Relaxed structures: Ta2Si

In Ta2Si, one Si atom in 8 was replaced by Ni, Ge or As. All runs used one cell of 24 atoms, in which the atoms and the lattice relaxed.

Ni substituting for Si in Ta2Si (I4/mcm), 1 in 8, relaxed in LDA (VASP):
{"group": "I422", "cell": {"a": 8.657, "c": 9.94}, "sites": [["Ni", "2a", 0, 0, 0], ["Si", "2b", 0, 0, 0.5], ["Si", "4c", 0, 0.5, 0], ["Si", "4d", 0, 0.5, 0.25], ["Si", "4e", 0, 0, 0.2416], ["Ta", "16k", 0.0874, 0.2488, 0.6268], ["Ta", "16k", 0.0901, 0.2482, 0.1227]]}

Ge substituting for Si in Ta2Si (I4/mcm), 1 in 8, relaxed in LDA (VASP):
{"group": "I422", "cell": {"a": 8.639, "c": 10.084}, "sites": [["Ge", "2a", 0, 0, 0], ["Si", "2b", 0, 0, 0.5], ["Si", "4c", 0, 0.5, 0], ["Si", "4d", 0, 0.5, 0.25], ["Si", "4e", 0, 0, 0.253], ["Ta", "16k", 0.0872, 0.252, 0.1267], ["Ta", "16k", 0.0875, 0.2506, 0.6247]]}

As substituting for Si in Ta2Si (I4/mcm), 1 in 8, relaxed in LDA (VASP):
{"group": "I422", "cell": {"a": 8.624, "c": 10.116}, "sites": [["As", "2a", 0, 0, 0], ["Si", "2b", 0, 0, 0.5], ["Si", "4c", 0, 0.5, 0], ["Si", "4d", 0, 0.5, 0.25], ["Si", "4e", 0, 0, 0.2561], ["Ta", "16k", 0.0862, 0.2515, 0.1273], ["Ta", "16k", 0.088, 0.2508, 0.6242]]}
